Relaxed structures: Mg2Cd4ZnHgTe8

Biaxial strain was applied to Mg2Cd4ZnHgTe8 in the (001) plane. Positive strain is tensile. Indices refer to the conventional cell of the ordered crystal (Imm2). The atoms and the rest of the lattice relaxed, so that the only stress is the imposed one.

Mg2Cd4ZnHgTe8 (Imm2), -1% biaxial strain in the (001) plane, relaxed in PBE:
{"group": "Imm2", "cell": {"a": 9.157, "b": 9.163, "c": 13.234}, "sites": [["Cd", "8e", 0.2498, 0.2512, 0.75], ["Hg", "2a", 0, 0, 0.499], ["Mg", "2a", 0, 0, 0.0003], ["Mg", "2b", 0, 0.5, 0.9984], ["Te", "4c", 0.2426, 0.5, 0.6188], ["Te", "4c", 0.2455, 0.5, 0.1241], ["Te", "4d", 0, 0.2497, 0.878], ["Te", "4d", 0, 0.2614, 0.3798], ["Zn", "2b", 0, 0.5, 0.5011]]}

Mg2Cd4ZnHgTe8 (Imm2), +1% biaxial strain in the (001) plane, relaxed in PBE:
{"group": "Imm2", "cell": {"a": 9.342, "b": 9.348, "c": 12.9}, "sites": [["Cd", "8e", 0.2494, 0.2511, 0.25], ["Hg", "2a", 0, 0, 0.5012], ["Mg", "2a", 0, 0, 0.9993], ["Mg", "2b", 0, 0.5, 0.0013], ["Te", "4c", 0.2422, 0.5, 0.3813], ["Te", "4c", 0.246, 0.5, 0.8761], ["Te", "4d", 0, 0.2495, 0.1215], ["Te", "4d", 0, 0.2612, 0.6206], ["Zn", "2b", 0, 0.5, 0.4994]]}

Mg2Cd4ZnHgTe8 (Imm2), +2% biaxial strain in the (001) plane, relaxed in PBE:
{"group": "Imm2", "cell": {"a": 9.434, "b": 9.44, "c": 12.73}, "sites": [["Cd", "8e", 0.2492, 0.2511, 0.25], ["Hg", "2a", 0, 0, 0.5011], ["Mg", "2a", 0, 0, 0.9992], ["Mg", "2b", 0, 0.5, 0.0012], ["Te", "4c", 0.242, 0.5, 0.3813], ["Te", "4c", 0.2462, 0.5, 0.8761], ["Te", "4d", 0, 0.2495, 0.1212], ["Te", "4d", 0, 0.2611, 0.6207], ["Zn", "2b", 0, 0.5, 0.4997]]}

Mg2Cd4ZnHgTe8 (Imm2), +2% biaxial strain in the (001) plane, other dimensions held, relaxed in PBE:
{"group": "Imm2", "cell": {"a": 9.434, "b": 9.44, "c": 13.068}, "sites": [["Cd", "8e", 0.2493, 0.2509, 0.25], ["Hg", "2a", 0, 0, 0.5009], ["Mg", "2a", 0, 0, 0.9997], ["Mg", "2b", 0, 0.5, 0.0012], ["Te", "4c", 0.2422, 0.5, 0.381], ["Te", "4c", 0.2462, 0.5, 0.876], ["Te", "4d", 0, 0.2497, 0.1218], ["Te", "4d", 0, 0.261, 0.6206], ["Zn", "2b", 0, 0.5, 0.4994]]}
